Relaxed structures: TaRu8

In TaRu8, every Ta atom was replaced by Ti, Nb or Mo. Each began in the structure of TaRu8, and the atoms and the lattice relaxed within its symmetry.

TiRu8 (I4/mmm), relaxed in PBEsol (VASP):
{"group": "I4/mmm", "cell": {"a": 8.058, "c": 3.773}, "sites": [["Ru", "8h", 0.1716, 0.1716, 0.5], ["Ru", "8i", 0, 0.3367, 0], ["Ti", "2a", 0, 0, 0]]}

MoRu8 (I4/mmm), relaxed in r2SCAN (VASP):
{"group": "I4/mmm", "cell": {"a": 8.09, "c": 3.805}, "sites": [["Mo", "2a", 0, 0, 0], ["Ru", "8h", 0.1685, 0.1685, 0.5], ["Ru", "8i", 0, 0.3345, 0]]}
